Relaxed structures: Rh3In

In Rh3In, a fraction x of the Rh atoms was replaced by Mg. Every composition used one cell of 8 atoms with 6 of these sites, and the atoms and the lattice relaxed.

Rh3In (P63/mmc), relaxed in r2SCAN (VASP):
{"group": "P6_3/mmc", "cell": {"a": 5.575, "c": 4.509}, "sites": [["In", "2c", "1/3", "2/3", 0.25], ["Rh", "6h", 0.1628, 0.3255, 0.75]]}

Rh3In (P63/mmc), relaxed in PBEsol (GPAW):
{"group": "P6_3/mmc", "cell": {"a": 5.55, "c": 4.489}, "sites": [["In", "2c", "1/3", "2/3", 0.25], ["Rh", "6h", 0.1629, 0.3257, 0.75]]}

Rh3In (P63/mmc), relaxed in AM05 (VASP):
{"group": "P6_3/mmc", "cell": {"a": 5.529, "c": 4.469}, "sites": [["In", "2c", "1/3", "2/3", 0.25], ["Rh", "6h", 0.1626, 0.3253, 0.75]]}

MgRh2In (Cmcm), relaxed in PBEsol (GPAW):
{"group": "Cmcm", "cell": {"a": 6.26, "b": 8.882, "c": 4.457}, "sites": [["In", "4c", 0, 0.3674, 0.75], ["Mg", "4c", 0, 0.1231, 0.25], ["Rh", "8g", 0.2479, 0.3782, 0.25]]}

MgRh2In (Cmcm), relaxed in AM05 (VASP):
{"group": "Cmcm", "cell": {"a": 6.249, "b": 8.864, "c": 4.448}, "sites": [["In", "4c", 0, 0.3678, 0.25], ["Mg", "4c", 0, 0.1232, 0.75], ["Rh", "8g", 0.2478, 0.378, 0.75]]}

Mg2RhIn (Cmcm), relaxed in PBEsol (GPAW):
{"group": "Cmcm", "cell": {"a": 5.824, "b": 10.215, "c": 4.692}, "sites": [["In", "4c", 0, 0.3285, 0.75], ["Mg", "8g", 0.2383, 0.0852, 0.75], ["Rh", "4c", 0, 0.1666, 0.25]]}

Mg2RhIn (Cmcm), relaxed in AM05 (VASP):
{"group": "Cmcm", "cell": {"a": 5.812, "b": 10.253, "c": 4.695}, "sites": [["In", "4c", 0, 0.3275, 0.75], ["Mg", "8g", 0.2385, 0.0845, 0.75], ["Rh", "4c", 0, 0.1678, 0.25]]}

Mg5RhIn2 (Amm2), relaxed in PBEsol (GPAW):
{"group": "Amm2", "cell": {"a": 4.835, "b": 6.08, "c": 10.409}, "sites": [["In", "2a", 0, 0, 0.3331], ["In", "2b", 0.5, 0, 0.6693], ["Mg", "2b", 0.5, 0, 0.1666], ["Mg", "4d", 0, 0.2495, 0.0841], ["Mg", "4e", 0.5, 0.2357, 0.9111], ["Rh", "2a", 0, 0, 0.8406]]}

Mg5RhIn2 (Amm2), relaxed in AM05 (VASP):
{"group": "Amm2", "cell": {"a": 4.85, "b": 6.086, "c": 10.439}, "sites": [["In", "2a", 0, 0, 0.6703], ["In", "2b", 0.5, 0, 0.3331], ["Mg", "2a", 0, 0, 0.1665], ["Mg", "4d", 0, 0.2359, 0.9115], ["Mg", "4e", 0.5, 0.2495, 0.084], ["Rh", "2b", 0.5, 0, 0.839]]}

Mg3In (P63/mmc), relaxed in r2SCAN (VASP):
{"group": "P6_3/mmc", "cell": {"a": 6.275, "c": 5.181}, "sites": [["In", "2c", "1/3", "2/3", 0.25], ["Mg", "6h", 0.1667, 0.3333, 0.75]]}

Mg3In (P63/mmc), relaxed in PBEsol (GPAW):
{"group": "P6_3/mmc", "cell": {"a": 6.252, "c": 5.171}, "sites": [["In", "2c", "1/3", "2/3", 0.25], ["Mg", "6h", 0.167, 0.334, 0.75]]}

Mg3In (P63/mmc), relaxed in AM05 (VASP):
{"group": "P6_3/mmc", "cell": {"a": 6.275, "c": 5.191}, "sites": [["In", "2c", "1/3", "2/3", 0.25], ["Mg", "6h", 0.1668, 0.3337, 0.75]]}
